Relaxed structures from a DFT study of interstitial P in LiNbO3 (R3c)

They can include metastable forms and reference structures, such as a clean host or a free molecule. Learned potentials proposed many of the starting structures, and made any amorphous part.

A periodic cell (Li38Nb38O114P, charge +5), relaxed in r2SCAN:
191
Lattice="7.7065 10.3818 4.6279 12.8441 -1.4831 -4.6279 -5.1376 11.8649 -4.6279" pbc="T T T"
O 5.967 10.349 -7.81
O 8.548 11.671 -7.718
O 8.423 8.955 -7.644
Li 10.278 8.896 -6.909
Li 7.718 13.37 -6.927
Li 5.125 8.919 -6.629
Nb 2.556 10.44 -6.251
Nb 7.749 10.405 -6.255
Nb 10.262 14.835 -6.251
Nb 10.319 5.935 -6.215
O 12.19 3.036 -5.351
O 9.304 4.588 -5.352
O 6.815 5.797 -5.401
O 12.003 5.755 -5.359
O 4.442 7.492 -5.388
O 9.644 7.497 -5.384
O 1.594 9.033 -5.385
O 6.716 9.033 -5.381
O 11.863 9.046 -5.37
O -0.895 10.236 -5.376
O 4.232 10.213 -5.363
O 9.372 10.238 -5.355
O 1.875 11.928 -5.354
O 7.007 11.911 -5.383
O 12.154 11.954 -5.355
O 4.116 13.512 -5.375
O 9.273 13.472 -5.369
O 11.931 14.649 -5.377
O 6.814 14.662 -5.344
O 9.571 16.375 -5.336
O 11.83 17.851 -5.294
Li 2.562 7.428 -4.755
Li 7.766 7.433 -4.665
Li 12.861 16.251 -4.708
Li 10.306 3.043 -4.609
Li 12.828 7.425 -4.589
Li -0.003 11.938 -4.64
Li 5.108 11.899 -4.64
Li 10.269 11.876 -4.612
Li 7.655 16.3 -4.598
Nb 12.84 19.294 -4.644
Nb 7.722 4.439 -3.957
Nb 5.174 8.886 -4.002
Nb -0.068 9.031 -4.018
Nb -2.598 13.387 -3.951
Nb 10.236 0.131 -3.926
Nb 12.873 4.472 -3.905
Nb 10.312 8.898 -3.911
Nb 2.57 13.406 -3.917
Nb 7.719 13.36 -3.929
Nb 12.864 13.376 -3.935
Nb 10.199 17.716 -3.908
Nb 15.524 17.786 -3.909
O 13.671 17.837 -3.175
O 11.161 19.309 -3.173
O 8.725 3.114 -3.058
O 13.856 3.084 -3.059
O 6.047 4.262 -3.071
O 8.4 6.002 -3.075
O -1.658 8.729 -3.059
O 8.62 8.688 -3.111
O -1.589 12 -3.058
O 3.571 12.032 -3.082
O 0.885 13.19 -3.053
O 6.021 13.173 -3.07
O -1.895 14.892 -3.058
O 13.519 14.965 -3.086
O 8.592 -0.133 -3.025
O 5.821 1.543 -3.03
O 11.002 1.56 -3.003
O 3.554 3.102 -3.047
O 11.199 4.286 -3.034
O 3.279 6.012 -2.959
O 13.554 6.007 -3.015
O 11.299 7.54 -3.042
O 0.974 7.561 -3.039
O 6.105 7.552 -3.023
O 13.769 8.739 -3.028
O 5.787 10.384 -2.985
O 0.702 10.455 -3.041
O 10.964 10.454 -3.039
O 16.121 10.454 -3.025
O 8.699 11.995 -3.037
O 13.837 12.019 -3.048
O 11.172 13.2 -3.022
O 16.289 13.189 -3.042
O 3.251 14.932 -3.034
O 8.373 14.895 -3.03
O 0.97 16.413 -3.017
O 11.221 16.419 -2.998
O 16.41 16.419 -3
O 6.119 16.455 -3.01
O 8.565 17.643 -2.995
O 3.429 17.651 -3.031
O 3.553 8.716 -2.938
Li 5.198 5.881 -2.492
Li 7.726 10.349 -2.449
Li 2.616 10.449 -2.391
Li 7.733 1.525 -2.302
Li -0.048 5.898 -2.304
Li 10.309 5.934 -2.312
Li 12.836 10.394 -2.295
Li 0 14.819 -2.263
Li 10.245 14.841 -2.271
Li 15.41 14.843 -2.31
Li 5.142 14.863 -2.306
Li 7.699 19.29 -2.345
Li 15.448 5.96 -2.226
Nb 2.357 7.511 -1.754
Nb 5.158 2.911 -1.683
Nb 7.774 7.353 -1.652
Nb -0.078 11.911 -1.661
Nb 5.083 20.776 -1.666
Nb -0.058 2.958 -1.607
Nb 10.282 3.006 -1.588
Nb 12.86 7.384 -1.588
Nb 10.318 11.94 -1.644
Nb 15.422 11.895 -1.615
Nb 5.124 11.977 -1.629
Nb 7.687 16.303 -1.57
Nb 12.834 16.297 -1.624
Nb 2.621 16.358 -1.574
Li 5.255 9.157 -1.432
O 7.128 8.984 -0.922
O 1.902 0.061 -0.756
O 1.653 2.752 -0.756
O 4.431 4.579 -0.801
O 4.078 10.594 -0.806
O 14.726 13.441 -0.751
O 4.134 1.646 -0.726
O 6.791 2.825 -0.728
O 9.595 4.543 -0.719
O 1.661 6.106 -0.693
O 6.7 6.089 -0.692
O 11.859 6.063 -0.694
O 9.416 7.243 -0.732
O 14.524 7.23 -0.701
O 1.867 8.999 -0.717
O 12.193 8.972 -0.731
O 17.245 9.009 -0.723
O 9.307 10.503 -0.712
O 19.519 10.486 -0.725
O 14.417 10.551 -0.736
O 6.767 11.704 -0.709
O 11.952 11.695 -0.721
O 17.087 11.743 -0.681
O 1.645 11.765 -0.713
O 9.609 13.411 -0.702
O 4.423 13.478 -0.732
O 6.704 14.943 -0.702
O 1.565 15.004 -0.719
O 11.876 14.991 -0.691
O 9.382 16.131 -0.697
O 4.264 16.174 -0.695
O 1.905 17.89 -0.712
O 7.04 17.862 -0.706
O 4.171 19.409 -0.689
O 1.739 20.64 -0.698
O 4.537 7.82 -0.315
Li 2.512 4.448 -0.054
Li 15.342 8.933 -0.083
Li 7.748 4.464 0.006
Li 10.343 8.867 -0.048
Li 7.707 13.345 0.014
Li 12.844 13.365 -0.009
Li 2.562 13.458 -0.015
Li 5.194 17.775 0.033
Nb 7.803 10.35 0.522
Nb 5.109 5.719 0.621
Nb 2.466 10.56 0.598
Nb 10.258 5.939 0.736
Nb 12.834 10.359 0.68
Nb 5.14 14.83 0.743
Nb 10.266 14.875 0.752
P 4.915 8.571 1.026
O 5.814 9.824 1.114
O 13.878 9.012 1.546
O 3.462 5.763 1.562
O 10.952 7.499 1.582
O 3.559 9.002 1.598
O 8.639 9.009 1.601
O 11.165 10.207 1.57
O 8.258 11.843 1.586
O 6.096 13.447 1.613
O 8.593 14.635 1.6
O 5.829 16.383 1.594
O 5.684 7.444 1.735
Li 5.13 11.602 2.298
Li 10.229 11.88 2.294
Li 7.541 7.489 2.399
Li 7.761 10.441 4.566

A periodic cell (Li16Nb16O48P, charge +5), relaxed in r2SCAN:
81
Lattice="-5.1376 -8.8986 0 -10.2753 0 0 -5.1376 -2.9662 -9.2559" pbc="T T T"
Li -12.787 -7.39 -9.171
Li -10.23 -3.051 -9.233
Nb -17.763 -10.346 -8.694
Nb -15.394 -6.118 -8.68
Nb -12.942 -10.312 -8.557
Nb -10.297 -5.913 -8.541
Li -10.347 -8.782 -8.151
O -17.314 -8.832 -7.655
O -14.646 -4.468 -7.687
O -14.545 -10.561 -7.621
O -12.193 -8.863 -7.607
O -14.454 -7.305 -7.608
O -9.257 -7.265 -7.646
O -11.959 -6.179 -7.633
O -6.78 -5.97 -7.569
O -9.697 -4.353 -7.65
O -6.814 -2.929 -7.591
O -11.903 -2.819 -7.618
O -9.376 -10.327 -7.478
Li -12.754 -4.505 -6.997
Li -7.981 -4.449 -6.917
Li -15.407 -8.912 -6.83
Nb -5.396 -3.464 -6.511
Nb -7.599 -7.241 -6.36
Nb -12.804 -7.406 -6.171
Nb -10.332 -2.957 -6.199
P -9.293 -10.221 -5.955
O -13.858 -2.698 -5.512
O -10.75 -10.301 -5.439
O -8.631 -8.997 -5.363
O -13.54 -5.801 -5.361
O -16.08 -10.306 -5.308
O -13.821 -8.766 -5.316
O -16.348 -7.622 -5.327
O -8.443 -5.943 -5.287
O -6.16 -4.523 -5.253
O -11.377 -4.282 -5.312
O -8.627 -3.232 -5.347
O -11.175 -7.594 -5.212
Li -10.301 -5.9 -4.785
Li -7.731 -1.528 -4.681
Li -15.367 -6.04 -4.574
Li -12.569 -1.528 -4.297
Nb -15.395 -8.9 -3.908
Nb -7.773 -4.452 -3.853
Nb -12.84 -4.544 -3.846
Nb -10.372 -8.79 -3.729
O -4.3 -4.613 -3.056
O -7.056 -2.908 -3.053
O -6.773 -9.126 -2.98
O -14.761 -7.328 -3.04
O -9.489 -4.588 -2.986
O -12.247 -2.928 -3.028
O -9.28 -1.348 -2.98
O -4.193 -1.285 -2.984
O -12.014 -9.048 -2.937
O -9.542 -7.313 -2.947
O -11.92 -5.861 -2.932
O -6.817 -5.82 -2.948
Li -10.366 -2.865 -2.423
Li -7.654 -7.498 -2.309
Li -12.961 -7.418 -2.309
Li -5.153 -2.932 -2.343
Nb -5.194 -5.923 -1.664
Nb -10.215 -5.872 -1.641
Nb -7.753 -1.503 -1.56
Nb -2.605 -1.494 -1.549
O -8.376 -8.817 -0.687
O -11.201 -7.335 -0.721
O -13.815 -6.186 -0.671
O -8.727 -2.928 -0.698
O -3.604 -2.853 -0.695
O -11.187 -1.721 -0.713
O -6.073 -1.704 -0.711
O -13.548 -8.88 -0.63
O -6.138 -7.249 -0.625
O -8.636 -6.05 -0.632
O -11.084 -4.463 -0.642
O -5.804 -4.46 -0.613
Li -15.467 -8.919 -0.456
Li -2.725 -4.487 -0.105

A periodic cell (Li38Nb38O114P, charge +5), relaxed in r2SCAN:
191
Lattice="7.7065 10.3818 4.6279 12.8441 -1.4831 -4.6279 -5.1376 11.8649 -4.6279" pbc="T T T"
O 8.472 8.887 -7.751
O 6.001 10.391 -7.684
O 8.647 11.91 -7.55
Li 10.364 8.886 -7.046
Li 4.879 8.756 -6.942
Nb 7.411 9.891 -6.606
Nb 10.4 15.008 -6.462
Nb 10.278 5.976 -6.268
Nb 2.559 10.353 -6.254
P 8.74 11.997 -6.023
O 9.323 10.63 -5.583
O 7.271 11.895 -5.527
O 9.285 4.601 -5.361
O 6.819 5.748 -5.362
O 4.429 7.468 -5.353
O 9.572 7.568 -5.416
O 11.768 9.064 -5.378
O -0.892 10.205 -5.356
O 4.263 10.155 -5.404
O 1.919 11.928 -5.369
O 12.192 11.936 -5.364
O 9.393 13.225 -5.422
O 4.196 13.441 -5.353
O 11.924 14.625 -5.381
O 11.828 17.896 -5.379
O 12.201 2.947 -5.284
O 11.923 5.758 -5.338
O 6.713 8.826 -5.323
O 1.571 9.016 -5.347
O 6.883 14.609 -5.295
O 9.573 16.302 -5.348
Li 0.092 11.796 -4.657
Li 10.292 3.01 -4.647
Li 7.729 7.329 -4.567
Li 2.552 7.398 -4.614
Li 12.868 7.434 -4.648
Li 5.082 11.801 -4.612
Li 7.705 16.337 -4.645
Li 12.763 16.284 -4.635
Li 10.571 11.829 -4.346
Nb -2.302 13.368 -4.169
Nb 10.152 0.093 -4.056
Nb 15.333 17.596 -4.079
Nb 2.57 13.308 -3.953
Nb 7.791 4.431 -3.949
Nb 12.849 4.497 -3.924
Nb 10.33 8.815 -3.911
Nb 0.018 8.892 -3.916
Nb 5.073 8.882 -3.882
Nb 12.858 13.398 -3.939
Nb 10.245 17.75 -3.925
Nb 7.651 13.458 -3.78
Li 12.787 1.589 -3.608
O 8.592 -0.188 -3.058
O 10.952 1.503 -3.062
O 5.836 1.56 -3.078
O 13.858 3.09 -3.059
O 6.048 4.306 -3.068
O 8.397 5.996 -3.065
O 8.581 8.733 -3.1
O 13.693 8.707 -3.054
O 10.919 10.421 -3.079
O 16.073 10.437 -3.056
O 5.804 10.47 -3.114
O -1.583 12.007 -3.072
O 8.69 12.027 -3.061
O 13.833 11.991 -3.051
O 0.901 13.167 -3.06
O 16.305 13.173 -3.053
O -1.876 14.892 -3.095
O 3.269 14.879 -3.061
O 13.543 14.923 -3.065
O 0.985 16.421 -3.064
O 11.297 16.44 -3.057
O 16.403 16.422 -3.063
O 3.46 17.602 -3.07
O 10.888 19.33 -3.07
O 3.568 3.097 -3.036
O 8.729 3.083 -3.033
O 11.192 4.232 -3.034
O 3.248 6.002 -3.041
O 13.535 6.003 -3.032
O 0.984 7.535 -3.032
O 6.098 7.547 -3.019
O 11.234 7.492 -3.02
O -1.681 8.707 -3.049
O 3.415 8.739 -3.025
O 0.667 10.449 -3.046
O 3.555 11.977 -3.043
O 5.998 13.199 -3.016
O 11.204 13.156 -3.04
O 8.464 14.905 -2.983
O 6.149 16.418 -3.034
O 8.582 17.601 -3.04
O 13.76 17.675 -3.031
Li 5.126 5.984 -2.366
Li 7.692 10.414 -2.385
Li 7.723 1.475 -2.311
Li 0.007 5.941 -2.317
Li 10.273 5.862 -2.253
Li 15.409 6.025 -2.32
Li 2.535 10.384 -2.285
Li 12.804 10.38 -2.327
Li 0.01 14.815 -2.303
Li 5.144 14.842 -2.268
Li 10.335 14.831 -2.28
Li 15.418 14.821 -2.296
Li 7.7 19.283 -2.32
Nb 5.255 3.081 -1.718
Nb 7.754 7.473 -1.659
Nb 15.327 11.858 -1.661
Nb 2.616 16.221 -1.687
Nb 10.354 2.919 -1.59
Nb 2.56 7.411 -1.59
Nb 12.863 7.423 -1.572
Nb 17.959 7.387 -1.622
Nb 5.104 11.836 -1.58
Nb 0.004 11.884 -1.627
Nb 10.254 11.86 -1.585
Nb 12.858 16.313 -1.584
Nb 7.704 16.35 -1.559
Nb 5.157 20.739 -1.615
O 4.258 1.58 -0.789
O 6.855 2.794 -0.757
O 6.746 6.048 -0.757
O 17.303 8.951 -0.751
O 9.275 10.482 -0.751
O 6.804 11.679 -0.759
O 17.086 11.693 -0.762
O 1.835 17.802 -0.763
O 4.132 19.386 -0.759
O 1.669 20.546 -0.756
O 1.895 0.062 -0.714
O 1.641 2.756 -0.717
O 4.46 4.5 -0.74
O 9.655 4.468 -0.736
O 1.552 6.048 -0.736
O 11.854 6.052 -0.726
O 4.242 7.229 -0.736
O 9.377 7.227 -0.738
O 14.534 7.213 -0.737
O 1.869 8.953 -0.723
O 7.01 8.953 -0.746
O 12.156 8.952 -0.722
O 4.128 10.479 -0.72
O 14.425 10.49 -0.736
O 19.608 10.525 -0.659
O 1.656 11.669 -0.734
O 11.945 11.668 -0.747
O 4.454 13.395 -0.726
O 9.592 13.403 -0.718
O 14.745 13.406 -0.734
O 1.583 14.948 -0.749
O 11.852 14.95 -0.734
O 6.711 14.961 -0.723
O 4.245 16.134 -0.735
O 9.382 16.153 -0.707
O 7.005 17.88 -0.717
Li 2.551 4.45 -0.153
Li 12.842 13.333 -0.055
Li 7.789 4.434 -0.049
Li 5.115 8.895 0.006
Li 10.275 8.892 0.013
Li 15.395 8.858 0.01
Li 2.577 13.331 -0.01
Li 7.697 13.343 -0.046
Li 5.157 17.809 -0.003
Nb 5.291 5.944 0.602
Nb 10.298 5.908 0.712
Nb 2.538 10.372 0.713
Nb 7.688 10.362 0.674
Nb 12.837 10.388 0.712
Nb 5.125 14.842 0.713
Nb 10.289 14.842 0.706
O 3.493 5.825 1.57
O 5.835 7.473 1.559
O 10.953 7.467 1.585
O 3.563 9.023 1.577
O 8.698 9.041 1.586
O 13.829 9.027 1.595
O 6.037 10.2 1.592
O 11.166 10.203 1.588
O 8.386 11.911 1.558
O 6.112 13.449 1.581
O 8.597 14.66 1.585
O 5.812 16.37 1.616
Li 7.735 7.427 2.225
Li 5.1 11.836 2.228
Li 10.269 11.867 2.15
Nb 7.694 13.344 2.915
Li 7.707 10.345 4.098

A periodic cell (Li38Nb38O114P, charge -2, atomic moments summing to 0.9 μB), relaxed in r2SCAN:
191
Lattice="7.7065 10.3818 4.6279 12.8441 -1.4831 -4.6279 -5.1376 11.8649 -4.6279" pbc="T T T"
O 8.407 8.962 -7.67
O 6.18 10.493 -7.698
O 8.58 11.713 -7.647
Li 5.143 8.912 -6.947
Li 10.244 8.892 -6.924
Li 7.684 13.352 -6.935
Nb 10.264 5.922 -6.262
Nb 10.261 14.82 -6.255
Nb 2.535 10.369 -6.212
Nb 7.688 10.383 -6.246
O 12.164 3.027 -5.369
O 11.955 5.75 -5.383
O 4.432 7.487 -5.353
O 9.611 7.483 -5.363
O 6.711 9.014 -5.358
O -0.885 10.194 -5.352
O 9.38 10.192 -5.361
O 7.008 11.914 -5.351
O 9.279 13.442 -5.363
O 6.797 14.633 -5.38
O 11.957 14.673 -5.379
O 9.318 4.58 -5.349
O 6.817 5.837 -5.346
O 1.584 8.979 -5.331
O 11.897 9.035 -5.278
O 4.243 10.182 -5.348
O 1.877 11.901 -5.335
O 12.168 11.894 -5.308
O 4.162 13.432 -5.348
O 9.553 16.294 -5.312
O 11.83 17.886 -5.333
Li 10.285 2.936 -4.657
Li 12.825 7.368 -4.678
Li -0.008 11.869 -4.682
Li 2.566 7.408 -4.593
Li 7.716 7.427 -4.605
Li 5.136 11.839 -4.643
Li 10.264 11.851 -4.623
Li 7.669 16.256 -4.596
Li 12.861 16.341 -4.599
Nb 10.303 -0.002 -3.975
Nb 7.671 4.419 -3.964
Nb 15.441 17.831 -3.968
Nb 12.82 4.45 -3.935
Nb -0.013 8.894 -3.922
Nb 5.125 8.906 -3.92
Nb 10.262 8.892 -3.938
Nb -2.588 13.348 -3.908
Nb 7.729 13.339 -3.933
Nb 2.586 13.365 -3.949
Nb 12.831 13.435 -3.943
Nb 10.242 17.727 -3.901
Li 12.847 10.482 -3.427
O 10.962 1.547 -3.073
O 8.677 3.061 -3.083
O 11.152 4.274 -3.055
O 3.239 6.029 -3.053
O 8.369 5.994 -3.071
O 13.495 6.023 -3.082
O 5.838 10.448 -3.065
O 10.953 10.455 -3.068
O 13.894 12.101 -3.122
O 6.037 13.187 -3.059
O 13.537 14.947 -3.063
O 16.421 16.443 -3.059
O 3.412 17.596 -3.071
O 13.744 17.626 -3.057
O 8.716 -0.295 -2.992
O 3.497 3.144 -2.97
O 13.824 3.095 -3.04
O 6.026 4.254 -3.029
O 0.98 7.546 -3.021
O 6.108 7.538 -3.036
O 11.281 7.531 -3.038
O 3.452 8.745 -3.024
O 8.599 8.719 -3.049
O -1.678 8.754 -3.037
O 0.691 10.436 -3.047
O -1.623 11.962 -3.009
O 3.56 11.986 -3.038
O 8.698 11.985 -3.044
O 0.914 13.162 -3.025
O 11.176 13.183 -3.037
O 16.346 13.244 -3.045
O -1.885 14.877 -3.01
O 3.271 14.874 -3.036
O 8.389 14.884 -3.05
O 0.976 16.419 -3.045
O 6.102 16.386 -3.035
O 11.246 16.38 -3.026
O 8.551 17.606 -3.032
O 10.951 19.257 -3.017
O 5.54 1.508 -2.828
O 13.803 8.925 -2.752
Li 7.599 1.382 -2.721
Li 0.007 5.936 -2.3
Li 5.115 5.909 -2.295
Li 10.217 5.894 -2.32
Li 15.366 5.961 -2.304
Li 2.567 10.392 -2.341
Li 7.72 10.376 -2.291
Li 0.021 14.837 -2.317
Li 5.138 14.823 -2.295
Li 10.268 14.809 -2.269
Li 15.402 14.858 -2.318
Li 7.695 19.287 -2.308
Nb 17.956 7.341 -1.652
Nb -0.016 11.878 -1.673
Nb 5.174 11.911 -1.66
Nb 5.177 20.835 -1.66
Nb 5.156 2.911 -1.595
Nb 10.248 2.932 -1.626
Nb 0.03 2.968 -1.623
Nb 12.741 7.325 -1.56
Nb 2.564 7.434 -1.587
Nb 7.704 7.381 -1.623
Nb 10.31 11.857 -1.594
Nb 15.426 11.911 -1.626
Nb 2.578 16.323 -1.609
Nb 7.698 16.315 -1.601
Nb 12.862 16.351 -1.605
P 14.412 9.762 -1.371
O 4.224 10.481 -0.755
O 17.178 11.648 -0.81
O 6.855 11.692 -0.75
O 4.47 13.425 -0.761
O 14.708 13.596 -0.839
O 1.564 14.958 -0.771
O 4.126 19.421 -0.754
O 1.68 20.55 -0.751
O 1.876 0.071 -0.712
O 1.67 2.817 -0.693
O 6.811 2.819 -0.665
O 9.543 4.455 -0.744
O 4.423 4.552 -0.724
O 11.795 5.919 -0.732
O 6.703 6.047 -0.733
O 1.578 6.059 -0.723
O 14.448 7.059 -0.723
O 9.376 7.195 -0.732
O 4.239 7.265 -0.723
O 17.39 8.907 -0.717
O 1.873 8.973 -0.689
O 7.05 8.951 -0.747
O 9.297 10.508 -0.744
O 19.622 10.486 -0.75
O 11.932 11.728 -0.652
O 9.611 13.422 -0.748
O 6.727 14.93 -0.743
O 11.873 14.978 -0.707
O 4.259 16.149 -0.742
O 9.374 16.156 -0.737
O 1.873 17.836 -0.727
O 7.006 17.845 -0.711
O 4.12 1.636 -0.604
O 11.988 8.761 -0.591
O 1.594 11.668 -0.646
Li 2.574 4.458 -0.012
Li 7.689 4.456 0.016
Li 5.208 8.848 0.004
Li 7.732 13.345 -0.004
Li 2.568 13.387 -0.001
Li 12.88 13.367 0.001
Li 5.111 17.834 -0.023
Li 2.563 22.225 -0.003
Li 10.194 8.891 0.067
O 14.728 11.217 0.121
Li 15.67 8.627 0.186
Nb 12.947 10.311 0.526
Nb 2.762 10.438 0.594
Nb 5.101 5.875 0.684
Nb 10.252 5.89 0.717
Nb 7.693 10.395 0.695
Nb 5.159 14.838 0.706
Nb 10.285 14.847 0.709
O 3.353 12.055 1.395
O 3.432 5.766 1.604
O 5.827 7.448 1.555
O 10.933 7.375 1.638
O 3.565 8.992 1.618
O 8.684 9.015 1.56
O 13.86 9.001 1.639
O 11.147 10.103 1.58
O 6.03 10.205 1.564
O 8.419 11.928 1.573
O 6.147 13.469 1.569
O 8.589 14.673 1.569
O 5.855 16.39 1.566
Li 10.34 11.816 2.243
Li 7.719 7.424 2.317
Li 5.148 11.886 2.309

A periodic cell (Li16Nb16O48P, charge +5), relaxed in HSE06:
81
Lattice="-5.1376 -8.8986 0 -10.2753 0 0 -5.1376 -2.9662 -9.2559" pbc="T T T"
Nb -7.726 -4.489 -9.181
Nb -17.942 -10.41 -8.672
Nb -12.923 -10.183 -8.629
Nb -10.341 -6.054 -8.566
Nb -15.266 -5.864 -8.459
O -9.375 -4.451 -7.795
O -14.424 -10.597 -7.676
O -17.425 -8.893 -7.65
O -6.857 -5.885 -7.746
O -6.789 -2.933 -7.691
O -11.787 -2.779 -7.705
O -9.251 -10.692 -7.584
O -12.141 -8.838 -7.573
O -14.415 -7.287 -7.584
O -9.301 -7.25 -7.641
O -11.942 -6.147 -7.619
O -14.67 -4.447 -7.45
Li -15.49 -8.936 -7.068
Li -12.717 -4.423 -7.114
Li -10.168 -8.933 -7.018
Li -7.7 -4.479 -6.503
Nb -5.385 -2.889 -6.387
Nb -12.846 -7.442 -6.271
Nb -10.208 -3.008 -6.282
Nb -7.734 -7.361 -6.236
Li -17.888 -10.187 -6.088
O -15.934 -10.338 -5.539
O -10.933 -10.308 -5.399
O -8.767 -8.657 -5.401
O -16.372 -7.632 -5.417
O -11.296 -4.273 -5.402
O -13.813 -8.73 -5.282
O -11.241 -7.553 -5.256
O -13.497 -5.87 -5.345
O -8.311 -5.856 -5.294
O -6.089 -4.209 -5.279
O -8.628 -3.22 -5.313
O -13.415 -2.609 -4.903
Li -5.21 -5.934 -4.676
Li -10.214 -5.843 -4.668
Li -7.679 -1.549 -4.612
Nb -15.336 -8.966 -4.056
Nb -10.356 -8.748 -3.975
Nb -12.859 -4.633 -3.994
Nb -7.726 -4.451 -3.811
P -2.772 -1.832 -3.583
O -6.999 -9.483 -3.523
O -4.192 -4.722 -3.077
O -11.894 -9.144 -3.03
O -14.952 -7.464 -3.031
O -9.628 -7.403 -2.986
O -11.834 -5.754 -3.001
O -6.741 -5.771 -2.975
O -9.38 -4.656 -2.981
O -7.091 -2.914 -2.97
O -4.131 -1.377 -3.03
O -9.34 -1.318 -3.025
O -12.295 -2.959 -2.852
Li -7.737 -7.713 -2.374
Li -12.908 -7.473 -2.352
Li -5.109 -2.985 -2.278
Li -10.423 -2.827 -2.18
Nb -5.172 -5.973 -1.633
Nb -10.299 -5.836 -1.581
Nb -7.674 -1.502 -1.603
O -13.471 -8.847 -0.773
O -13.803 -6.192 -0.762
O -11.26 -7.22 -0.736
O -6.141 -7.244 -0.673
O -8.625 -6.057 -0.652
O -5.765 -4.403 -0.709
O -6.091 -1.705 -0.674
O -8.316 -8.816 -0.629
O -10.9 -4.408 -0.626
O -3.575 -2.875 -0.644
O -8.725 -2.764 -0.636
O -11.108 -1.631 -0.543
Li -15.337 -8.815 -0.213
Li -10.313 -8.866 -0.131
Li -12.855 -4.561 -0.082
Li -7.699 -4.367 -0.132

A periodic cell (Li16Nb16O48P, charge +4, net moment 1 μB), relaxed in HSE06:
81
Lattice="-5.1376 -8.8986 0 -10.2753 0 0 -5.1376 -2.9662 -9.2559" pbc="T T T"
Nb -7.709 -4.449 -9.231
Nb -17.98 -10.381 -8.607
Nb -12.899 -10.281 -8.548
Nb -10.338 -6.031 -8.549
Nb -15.299 -5.934 -8.55
O -6.864 -5.934 -7.808
O -9.41 -4.441 -7.807
O -6.85 -2.979 -7.808
O -9.334 -10.659 -7.696
O -17.402 -8.841 -7.69
O -11.8 -2.759 -7.688
O -14.465 -10.545 -7.622
O -12.159 -8.835 -7.611
O -14.42 -7.299 -7.605
O -9.333 -7.255 -7.615
O -11.959 -6.111 -7.608
O -14.741 -4.455 -7.617
Li -10.214 -8.978 -7.032
Li -15.508 -8.919 -7.032
Li -12.812 -4.359 -7.027
Li -7.707 -4.452 -6.556
Nb -12.846 -7.415 -6.314
Nb -7.728 -7.387 -6.247
Nb -10.242 -2.966 -6.246
Nb -5.154 -2.996 -6.244
Li -17.98 -10.384 -5.609
O -16.023 -10.344 -5.402
O -10.902 -10.343 -5.423
O -8.72 -8.711 -5.403
O -16.357 -7.644 -5.41
O -11.284 -4.265 -5.414
O -13.79 -3.197 -5.4
O -13.795 -8.743 -5.311
O -11.223 -7.581 -5.308
O -13.515 -5.926 -5.313
O -8.325 -5.883 -5.328
O -6.163 -4.273 -5.33
O -8.638 -3.204 -5.323
Li -5.247 -5.96 -4.657
Li -10.244 -5.824 -4.654
Li -7.628 -1.561 -4.655
Nb -15.262 -8.904 -4.038
Nb -10.34 -8.764 -4.036
Nb -12.927 -4.577 -4.034
Nb -7.704 -4.447 -3.848
O -11.854 -9.171 -3.056
O -6.889 -9.162 -3.147
O -14.847 -7.397 -3.053
O -12.193 -2.801 -3.15
O -4.032 -1.388 -3.148
O -9.636 -7.405 -3.031
O -6.701 -5.767 -3.005
O -11.831 -5.689 -3.049
O -9.351 -4.671 -3.01
O -4.186 -4.641 -3.032
O -7.07 -2.923 -3.003
O -9.301 -1.3 -3.03
P -2.567 -1.485 -2.712
Li -12.842 -7.419 -2.311
Li -7.718 -7.443 -2.298
Li -5.11 -2.967 -2.296
Li -10.285 -2.943 -2.303
Nb -5.165 -5.962 -1.603
Nb -10.288 -5.895 -1.603
Nb -7.672 -1.489 -1.603
O -13.452 -8.856 -0.763
O -11.297 -7.223 -0.763
O -13.794 -6.171 -0.754
O -6.154 -7.237 -0.705
O -8.639 -6.136 -0.686
O -10.899 -4.407 -0.699
O -5.782 -4.409 -0.692
O -8.706 -2.806 -0.695
O -6.076 -1.71 -0.697
O -8.425 -8.791 -0.638
O -3.588 -2.902 -0.635
O -11.108 -1.656 -0.634
Li -7.707 -4.451 -0.175
Li -10.372 -8.861 -0.085
Li -15.331 -8.832 -0.086
Li -12.829 -4.551 -0.084
